Relaxed structures: KGdS2

One point defect at a time was put into KGdS2: Gd-on-K antisite; Gd vacancy. The perfect cell has 28 atoms. Its lattice was held, and the atoms relaxed.

KGdS2 (R-3m), spin-polarized, relaxed in PBEsol+U (our DFT code):
{"group": "R-3m", "cell": {"a": 4.043, "c": 21.757}, "sites": [["Gd", "3b", 0, 0, 0.5], ["K", "3a", 0, 0, 0], ["S", "6c", 0, 0, 0.2351]]}

A neutral Gd vacancy in KGdS2 (R-3m), 28-atom cell, spin-polarized, relaxed in PBEsol (VASP):
{"group": "R-3", "cell": {"a": 10.69, "c": 21.736}, "sites": [["Gd", "18f", 0.0479, 0.2393, 0.1664], ["K", "3a", 0, 0, 0], ["K", "18f", 0.0517, 0.2329, 0.6626], ["S", "6c", 0, 0, 0.2347], ["S", "18f", 0.0475, 0.2381, 0.902], ["S", "18f", 0.0528, 0.2582, 0.4307]]}

A neutral Gd vacancy in KGdS2 (R-3m), 28-atom cell, spin-polarized, relaxed in r2SCAN (our DFT code) (doubtful: the run may have ended in a false, metastable or unconverged electronic or spin state):
{"group": "R-3", "cell": {"a": 10.819, "c": 21.954}, "sites": [["Gd", "18f", 0.0464, 0.8093, 0.6665], ["K", "3b", 0, 0, 0.5], ["K", "18f", 0.0512, 0.8165, 0.1632], ["S", "6c", 0, 0, 0.2643], ["S", "18f", 0.0477, 0.8096, 0.4022], ["S", "18f", 0.0513, 0.7996, 0.9315]]}
